Relaxed structures: Co2ZrSi2

In Co2ZrSi2, one Co atom in 10 was replaced by Al, Pt or Au. All runs used one cell of 25 atoms, in which the atoms and the lattice relaxed.

Al substituting for Co in Co2ZrSi2 (I4/mmm), 1 in 10, relaxed in r2SCAN:
{"group": "I-4", "cell": {"a": 8.334, "c": 9.726}, "sites": [["Al", "2c", 0, 0.5, 0.25], ["Co", "2d", 0, 0.5, 0.75], ["Co", "8g", 0.097, 0.2052, 0.2532], ["Co", "8g", 0.1012, 0.1997, 0.7472], ["Si", "4e", 0, 0, 0.3771], ["Si", "8g", 0.1002, 0.704, 0.8722], ["Si", "8g", 0.1047, 0.7117, 0.113], ["Zr", "2a", 0, 0, 0], ["Zr", "8g", 0.0979, 0.6979, 0.504]]}

Al substituting for Co in Co2ZrSi2 (I4/mmm), 1 in 10, relaxed in PBEsol:
{"group": "I-4", "cell": {"a": 8.299, "c": 9.707}, "sites": [["Al", "2c", 0, 0.5, 0.25], ["Co", "2d", 0, 0.5, 0.75], ["Co", "8g", 0.0967, 0.2056, 0.2533], ["Co", "8g", 0.1013, 0.1997, 0.7469], ["Si", "4e", 0, 0, 0.3776], ["Si", "8g", 0.1, 0.7042, 0.8725], ["Si", "8g", 0.1048, 0.712, 0.1123], ["Zr", "2a", 0, 0, 0], ["Zr", "8g", 0.0981, 0.6983, 0.5043]]}

Al substituting for Co in Co2ZrSi2 (I4/mmm), 1 in 10, relaxed in r2SCAN+rVV10:
{"group": "I-4", "cell": {"a": 8.316, "c": 9.707}, "sites": [["Al", "2c", 0, 0.5, 0.25], ["Co", "2d", 0, 0.5, 0.75], ["Co", "8g", 0.097, 0.2052, 0.2532], ["Co", "8g", 0.1012, 0.1997, 0.7471], ["Si", "4e", 0, 0, 0.3772], ["Si", "8g", 0.1002, 0.704, 0.8724], ["Si", "8g", 0.1047, 0.7117, 0.113], ["Zr", "2a", 0, 0, 0], ["Zr", "8g", 0.0979, 0.698, 0.504]]}

Pt substituting for Co in Co2ZrSi2 (I4/mmm), 1 in 10, relaxed in r2SCAN:
{"group": "I-4", "cell": {"a": 8.353, "c": 9.704}, "sites": [["Co", "2d", 0, 0.5, 0.75], ["Co", "8g", 0.0979, 0.2005, 0.7485], ["Co", "8g", 0.1006, 0.1986, 0.2507], ["Pt", "2c", 0, 0.5, 0.25], ["Si", "4e", 0, 0, 0.3781], ["Si", "8g", 0.1003, 0.6998, 0.8763], ["Si", "8g", 0.105, 0.711, 0.1177], ["Zr", "2a", 0, 0, 0], ["Zr", "8g", 0.0992, 0.7009, 0.5025]]}

Pt substituting for Co in Co2ZrSi2 (I4/mmm), 1 in 10, relaxed in PBEsol:
{"group": "I-4", "cell": {"a": 8.319, "c": 9.676}, "sites": [["Co", "2d", 0, 0.5, 0.75], ["Co", "8g", 0.0977, 0.2006, 0.7482], ["Co", "8g", 0.1004, 0.1989, 0.2507], ["Pt", "2c", 0, 0.5, 0.25], ["Si", "4e", 0, 0, 0.3786], ["Si", "8g", 0.1002, 0.6998, 0.8767], ["Si", "8g", 0.1053, 0.7114, 0.1174], ["Zr", "2a", 0, 0, 0], ["Zr", "8g", 0.0991, 0.7005, 0.5019]]}

Pt substituting for Co in Co2ZrSi2 (I4/mmm), 1 in 10, relaxed in r2SCAN+rVV10:
{"group": "I-4", "cell": {"a": 8.335, "c": 9.683}, "sites": [["Co", "2d", 0, 0.5, 0.75], ["Co", "8g", 0.0979, 0.2005, 0.7485], ["Co", "8g", 0.1005, 0.1987, 0.2506], ["Pt", "2c", 0, 0.5, 0.25], ["Si", "4e", 0, 0, 0.3782], ["Si", "8g", 0.1003, 0.6998, 0.8764], ["Si", "8g", 0.1051, 0.7111, 0.1177], ["Zr", "2a", 0, 0, 0], ["Zr", "8g", 0.0992, 0.7009, 0.5022]]}

Au substituting for Co in Co2ZrSi2 (I4/mmm), 1 in 10, relaxed in r2SCAN:
{"group": "I-4", "cell": {"a": 8.354, "c": 9.757}, "sites": [["Au", "2c", 0, 0.5, 0.25], ["Co", "2d", 0, 0.5, 0.75], ["Co", "8g", 0.0977, 0.2003, 0.7478], ["Co", "8g", 0.1004, 0.1995, 0.2515], ["Si", "4e", 0, 0, 0.3784], ["Si", "8g", 0.1004, 0.7001, 0.8756], ["Si", "8g", 0.1066, 0.7151, 0.1146], ["Zr", "2a", 0, 0, 0], ["Zr", "8g", 0.0988, 0.7011, 0.5039]]}

Au substituting for Co in Co2ZrSi2 (I4/mmm), 1 in 10, relaxed in PBEsol:
{"group": "I-4", "cell": {"a": 8.324, "c": 9.724}, "sites": [["Au", "2c", 0, 0.5, 0.25], ["Co", "2d", 0, 0.5, 0.75], ["Co", "8g", 0.0976, 0.2004, 0.7475], ["Co", "8g", 0.1002, 0.1997, 0.2516], ["Si", "4e", 0, 0, 0.3787], ["Si", "8g", 0.1003, 0.7002, 0.8758], ["Si", "8g", 0.1067, 0.7154, 0.1146], ["Zr", "2a", 0, 0, 0], ["Zr", "8g", 0.0987, 0.7008, 0.5036]]}

Au substituting for Co in Co2ZrSi2 (I4/mmm), 1 in 10, relaxed in r2SCAN+rVV10:
{"group": "I-4", "cell": {"a": 8.335, "c": 9.738}, "sites": [["Au", "2c", 0, 0.5, 0.25], ["Co", "2d", 0, 0.5, 0.75], ["Co", "8g", 0.0977, 0.2003, 0.7478], ["Co", "8g", 0.1003, 0.1996, 0.2515], ["Si", "4e", 0, 0, 0.3785], ["Si", "8g", 0.1004, 0.7001, 0.8756], ["Si", "8g", 0.1066, 0.7151, 0.1146], ["Zr", "2a", 0, 0, 0], ["Zr", "8g", 0.0988, 0.701, 0.5037]]}
